Relaxed structures: Ta3NbC2

In Ta3NbC2, every Nb atom was replaced by Ti or V. Each began in the structure of Ta3NbC2, and the atoms and the lattice relaxed within its symmetry.

Ta3NbC2 (Pm), relaxed in N12 (VASP):
{"group": "Pm", "cell": {"a": 4.927, "b": 3.086, "c": 5.345, "beta": 90.02}, "sites": [["C", "1a", 0.9999, 0, 0.0014], ["C", "1b", 0.9986, 0.5, 0.4987], ["Nb", "1a", 0.2496, 0, 0.6662], ["Ta", "1a", 0.7497, 0, 0.3332], ["Ta", "1b", 0.2496, 0.5, 0.1671], ["Ta", "1b", 0.7525, 0.5, 0.8334]]}

Ta3TiC2 (Pm), relaxed in PBEsol (our DFT code):
{"group": "Pm", "cell": {"a": 4.904, "b": 3.068, "c": 5.334, "beta": 90.6}, "sites": [["C", "1a", 0.002, 0, 0.0007], ["C", "1b", 0.0039, 0.5, 0.4997], ["Ta", "1a", 0.7448, 0, 0.6625], ["Ta", "1b", 0.2532, 0.5, 0.8346], ["Ta", "1b", 0.7485, 0.5, 0.1662], ["Ti", "1a", 0.2476, 0, 0.3364]]}

Ta3VC2 (Pm), relaxed in PBEsol (our DFT code):
{"group": "Pm", "cell": {"a": 4.834, "b": 3.054, "c": 5.257, "beta": 90.54}, "sites": [["C", "1a", 0.0034, 0, 0.994], ["C", "1b", 0.0117, 0.5, 0.506], ["Ta", "1a", 0.7494, 0, 0.3343], ["Ta", "1b", 0.2575, 0.5, 0.1687], ["Ta", "1b", 0.7402, 0.5, 0.8282], ["V", "1a", 0.2378, 0, 0.6688]]}

Ta3VC2 (Pm), relaxed in N12 (VASP):
{"group": "Pm", "cell": {"a": 4.826, "b": 3.043, "c": 5.24, "beta": 90.4}, "sites": [["C", "1a", 0.0033, 0, 0.9945], ["C", "1b", 0.0107, 0.5, 0.5056], ["Ta", "1a", 0.7517, 0, 0.3347], ["Ta", "1b", 0.2544, 0.5, 0.1681], ["Ta", "1b", 0.7441, 0.5, 0.8295], ["V", "1a", 0.2359, 0, 0.6677]]}

Ta3VC2 (Pm), held on the lattice of Ta3NbC2, relaxed in r2SCAN (our DFT code):
{"group": "Pm", "cell": {"a": 4.951, "b": 3.117, "c": 5.398, "beta": 90.03}, "sites": [["C", "1a", 0.0035, 0, 0.9954], ["C", "1b", 0.01, 0.5, 0.5045], ["Ta", "1a", 0.7503, 0, 0.3355], ["Ta", "1b", 0.2545, 0.5, 0.1676], ["Ta", "1b", 0.7462, 0.5, 0.8301], ["V", "1a", 0.2355, 0, 0.6669]]}

Ta3VC2 (Pm), held on the lattice of Ta3NbC2, relaxed in PBEsol (our DFT code):
{"group": "Pm", "cell": {"a": 4.928, "b": 3.099, "c": 5.367, "beta": 90.04}, "sites": [["C", "1a", 0.0037, 0, 0.9951], ["C", "1b", 0.0102, 0.5, 0.5047], ["Ta", "1a", 0.7515, 0, 0.3353], ["Ta", "1b", 0.2545, 0.5, 0.1675], ["Ta", "1b", 0.7463, 0.5, 0.8302], ["V", "1a", 0.2338, 0, 0.6671]]}
